Relaxed structures: TeVO4

In TeVO4, one V atom in 8 was replaced by In or Ta. All runs used one cell of 48 atoms, in which the atoms and the lattice relaxed.

TeVO4 (P21/c), spin-polarized, relaxed in HSE06:
{"group": "P2_1/c", "cell": {"a": 5.133, "b": 4.952, "c": 12.623, "beta": 106.06}, "sites": [["O", "4e", 0.0751, 0.0767, 0.2016], ["O", "4e", 0.1273, 0.0472, 0.4307], ["O", "4e", 0.2373, 0.5455, 0.5145], ["O", "4e", 0.4444, 0.1108, 0.6589], ["Te", "4e", 0.3215, 0.1906, 0.3342], ["V", "4e", 0.1206, 0.2233, 0.0666]]}

TeVO4 (P21/c), spin-polarized, relaxed in PBEsol:
{"group": "P2_1/c", "cell": {"a": 5.011, "b": 4.888, "c": 12.604, "beta": 106.56}, "sites": [["O", "4e", 0.0599, 0.0787, 0.2008], ["O", "4e", 0.1358, 0.0521, 0.4332], ["O", "4e", 0.2424, 0.5545, 0.5173], ["O", "4e", 0.4355, 0.1069, 0.6639], ["Te", "4e", 0.3254, 0.2125, 0.3335], ["V", "4e", 0.1092, 0.2268, 0.0671]]}

In substituting for V in TeVO4 (P21/c), 1 in 8, spin-polarized, relaxed in HSE06:
48
Lattice="-5.134 5.0259 -0.0125 -5.1547 -5.0464 -0.0263 1.6566 0.0197 12.1785" pbc="T T T"
O -9.106 0.157 0.14
O -3.966 0.182 0.161
O -6.041 -2.792 0.841
V -4.765 -1.146 0.774
O -6.045 2.26 0.817
V -4.746 3.885 0.807
O -3.432 -1.96 1.903
O -3.408 3.036 1.926
Te -2.247 1.537 2.02
Te -7.392 1.572 1.979
O -5.473 -0.386 2.388
O -0.31 -0.406 2.448
O -6.601 -2.952 3.613
O -6.604 2.141 3.587
Te -4.636 -0.885 4.002
Te -4.63 4.086 4.045
O -3.437 0.543 4.092
O -8.665 0.584 4.112
O -6.019 -0.155 5.125
O -0.896 -0.345 5.185
V -7.347 1.462 5.22
V -1.973 1.448 5.332
O -2.996 2.623 5.831
O -2.951 -2.215 5.871
O -5.743 -3 6.049
O -5.775 2.264 6.266
V -1.377 -1.401 6.881
In -6.513 -1.185 6.918
O -2.58 0.286 6.886
O -7.933 0.364 6.866
O -0.045 -0.535 8.008
Te -4.109 -4.038 8.117
O -4.977 -0.499 8.138
Te -3.87 1.013 8.139
O -2.076 -2.105 8.543
O -2.01 2.834 8.64
O -8.363 0.404 9.665
O -3.049 0.468 9.745
Te -6.393 -1.603 10.205
Te -1.246 -1.599 10.152
O -5.184 1.942 10.21
O -5.22 -3.084 10.3
O -2.58 -2.306 11.325
V -3.873 -3.928 11.371
V -3.847 1.118 11.359
O -2.582 2.741 11.384
O -4.641 -0.227 11.949
O 0.503 -0.216 12.017

In substituting for V in TeVO4 (P21/c), 1 in 8, spin-polarized, relaxed in PBEsol:
48
Lattice="-5.0001 4.9454 0.0249 -5.0395 -4.9853 0.0098 1.5293 0.0245 12.1326" pbc="T T T"
O -8.871 0.191 0.239
O -3.856 0.212 0.22
O -5.925 -2.776 0.848
V -4.713 -1.162 0.809
O -5.922 2.197 0.832
V -4.686 3.813 0.846
O -3.419 -1.954 1.975
Te -7.233 1.431 2.034
Te -2.215 1.416 2.04
O -3.396 2.982 2.005
O -5.439 -0.405 2.405
O -0.4 -0.399 2.432
O -6.391 2.092 3.634
O -6.405 -2.931 3.653
Te -4.534 -0.991 4.008
O -3.331 0.5 4.032
O -8.425 0.55 4.097
Te -4.52 3.923 4.058
O -0.894 -0.367 5.21
O -5.875 -0.18 5.166
V -7.152 1.415 5.244
V -1.949 1.382 5.318
O -2.939 -2.139 5.846
O -3 2.607 5.81
O -5.572 -2.988 6.114
O -5.672 2.164 6.327
V -1.453 -1.38 6.887
In -6.437 -1.203 6.935
O -2.62 0.276 6.854
O -7.846 0.36 6.852
O -0.168 -0.513 8.049
Te -4.098 -3.892 8.12
Te -3.869 1.082 8.165
O -4.984 -0.476 8.262
O -2.161 -2.066 8.526
O -2.086 2.793 8.638
O -8.163 0.39 9.706
O -2.968 0.455 9.756
Te -1.272 -1.458 10.123
Te -6.302 -1.469 10.21
O -5.046 1.944 10.163
O -5.11 -3.007 10.258
O -2.56 -2.257 11.339
V -3.809 -3.857 11.351
V -3.766 1.115 11.351
O -2.56 2.724 11.41
O -4.627 -0.268 11.911
O 0.392 -0.247 11.945

In substituting for V in TeVO4 (P21/c), 1 in 8, spin-polarized, relaxed in r2SCAN:
48
Lattice="-5.106 5.0078 -0.0046 -5.1269 -5.0285 -0.018 1.6282 0.0192 12.2201" pbc="T T T"
O -9.047 0.175 0.152
O -3.935 0.199 0.163
V -4.753 -1.143 0.79
O -6.008 2.242 0.832
V -4.737 3.871 0.821
O -6.001 -2.789 0.856
O -3.413 -1.945 1.922
O -3.392 3.032 1.943
Te -7.357 1.541 1.999
Te -2.238 1.509 2.027
O -5.459 -0.383 2.408
O -0.328 -0.404 2.459
O -6.554 -2.942 3.633
O -6.556 2.133 3.611
Te -4.613 -0.908 4.029
O -3.425 0.547 4.12
O -8.627 0.592 4.133
Te -4.607 4.048 4.07
O -6.003 -0.168 5.15
O -0.909 -0.355 5.202
V -7.303 1.457 5.247
V -1.961 1.431 5.343
O -2.952 -2.187 5.902
O -2.989 2.635 5.865
O -5.681 -2.996 6.079
O -5.748 2.237 6.296
V -1.396 -1.397 6.918
In -6.508 -1.196 6.948
O -2.578 0.289 6.914
O -7.91 0.374 6.899
O -0.063 -0.537 8.047
Te -4.107 -3.995 8.151
O -4.968 -0.511 8.181
Te -3.875 1.026 8.172
O -2.095 -2.097 8.578
O -2.027 2.815 8.676
O -8.319 0.403 9.712
O -3.039 0.459 9.783
Te -6.375 -1.569 10.247
Te -1.25 -1.566 10.192
O -5.171 1.928 10.248
O -5.208 -3.074 10.345
V -3.853 -3.912 11.411
O -2.585 -2.289 11.371
V -3.829 1.114 11.4
O -2.593 2.742 11.426
O -4.643 -0.244 12.005
O 0.473 -0.231 12.065

Ta substituting for V in TeVO4 (P21/c), 1 in 8, spin-polarized, relaxed in HSE06:
48
Lattice="-5.1348 4.9988 -0.0068 -5.147 -5.011 -0.0024 1.6193 -0.0036 12.1913" pbc="T T T"
O -9.124 0.212 0.165
O -3.983 0.215 0.168
O -6.033 -2.728 0.815
V -4.764 -1.117 0.795
O -6.041 2.27 0.839
V -4.763 3.897 0.819
O -3.427 -1.941 1.935
O -3.411 3.078 1.895
Te -7.378 1.564 2.008
Te -2.223 1.59 2.01
O -5.487 -0.395 2.424
O -0.299 -0.4 2.473
O -6.598 -2.835 3.585
O -6.578 2.109 3.622
Te -4.668 -0.987 4.012
O -3.501 0.485 4.123
Te -4.589 4.018 4.057
O -8.604 0.532 4.155
O -6.011 -0.263 5.238
O -0.82 -0.335 5.235
V -2.067 1.215 5.252
V -7.302 1.432 5.268
O -2.93 -2.231 5.881
O -2.949 2.782 5.985
O -5.671 -2.853 6.229
O -5.759 2.233 6.288
Ta -6.637 -1.426 6.827
V -1.352 -1.396 6.916
O -7.833 0.33 6.944
O -2.636 0.185 6.991
O -5.172 -0.54 8.015
O -0.021 -0.538 8.019
Te -4.057 -4.015 8.139
Te -3.971 0.918 8.119
O -2.066 -2.124 8.561
O -2.063 2.891 8.611
O -8.367 0.392 9.724
O -3.192 0.381 9.753
Te -6.429 -1.551 10.238
Te -1.283 -1.575 10.178
O -5.265 -3.04 10.29
O -5.24 1.934 10.266
O -2.622 -2.274 11.344
V -3.915 -3.895 11.392
V -3.908 1.105 11.381
O -2.631 2.741 11.362
O -4.7 -0.224 12.001
O 0.44 -0.205 12.025

Ta substituting for V in TeVO4 (P21/c), 1 in 8, spin-polarized, relaxed in PBEsol:
48
Lattice="-5.0126 4.9171 0.0309 -5.0312 -4.9359 0.052 1.4721 -0.023 12.1155" pbc="T T T"
O -8.889 0.258 0.29
O -3.878 0.275 0.257
V -4.737 -1.122 0.824
V -4.732 3.813 0.842
O -5.942 -2.737 0.876
O -5.943 2.19 0.862
O -3.432 -1.936 2.026
Te -2.233 1.424 2.02
O -3.414 2.991 1.99
Te -7.248 1.415 2.072
O -0.405 -0.395 2.443
O -5.459 -0.411 2.461
O -6.433 -2.881 3.687
O -6.383 2.063 3.673
Te -4.561 -1.106 4.011
Te -4.516 3.859 4.045
O -3.379 0.444 4.084
O -8.395 0.507 4.147
O -0.858 -0.329 5.233
V -2.049 1.195 5.24
O -5.88 -0.291 5.277
V -7.111 1.384 5.296
O -2.935 -2.152 5.855
O -2.953 2.681 5.896
O -5.572 -2.85 6.282
O -5.657 2.145 6.332
Ta -6.53 -1.372 6.876
V -1.463 -1.359 6.892
O -2.677 0.241 6.934
O -7.768 0.293 6.924
O -0.159 -0.525 8.045
O -5.157 -0.5 8.075
Te -3.968 1.042 8.137
Te -4.05 -3.877 8.164
O -2.171 -2.095 8.521
O -2.141 2.845 8.558
O -3.117 0.38 9.734
O -8.177 0.358 9.765
Te -1.323 -1.456 10.131
O -5.173 -2.989 10.238
O -5.148 1.905 10.197
Te -6.339 -1.434 10.257
O -2.631 -2.23 11.343
V -3.854 -3.841 11.384
V -3.847 1.084 11.364
O -2.628 2.706 11.35
O -4.713 -0.325 11.928
O 0.31 -0.289 11.924

Ta substituting for V in TeVO4 (P21/c), 1 in 8, spin-polarized, relaxed in r2SCAN:
48
Lattice="-5.1131 4.9797 -0.0003 -5.1263 -4.9929 0.0075 1.593 -0.0076 12.2317" pbc="T T T"
O -9.077 0.23 0.175
O -3.959 0.235 0.175
O -6.002 -2.729 0.839
V -4.758 -1.114 0.811
V -4.761 3.884 0.829
O -6.013 2.251 0.854
O -3.396 3.074 1.906
O -3.414 -1.927 1.956
Te -7.352 1.531 2.026
Te -2.218 1.56 2.025
O -5.479 -0.392 2.446
O -0.316 -0.395 2.479
O -6.574 -2.827 3.62
O -6.538 2.1 3.645
Te -4.654 -1.017 4.036
Te -4.569 3.977 4.071
O -8.57 0.534 4.176
O -3.487 0.479 4.15
O -0.828 -0.341 5.247
O -5.996 -0.275 5.267
V -2.069 1.198 5.279
V -7.261 1.424 5.293
O -2.936 -2.209 5.909
O -2.959 2.764 5.995
O -5.657 -2.862 6.266
O -5.738 2.207 6.312
Ta -6.625 -1.422 6.868
V -1.372 -1.384 6.943
O -2.638 0.197 7.021
O -7.811 0.329 6.979
O -5.162 -0.548 8.053
O -0.032 -0.543 8.052
Te -4.052 -3.978 8.174
Te -3.979 0.939 8.157
O -2.083 -2.12 8.593
O -2.083 2.878 8.639
O -8.332 0.385 9.771
O -3.182 0.375 9.791
Te -1.291 -1.549 10.216
O -5.264 -3.037 10.333
Te -6.42 -1.524 10.285
O -5.238 1.913 10.305
V -3.903 -3.881 11.435
O -2.634 -2.258 11.385
V -3.896 1.098 11.424
O -2.647 2.738 11.397
O -4.706 -0.247 12.056
O 0.413 -0.225 12.07
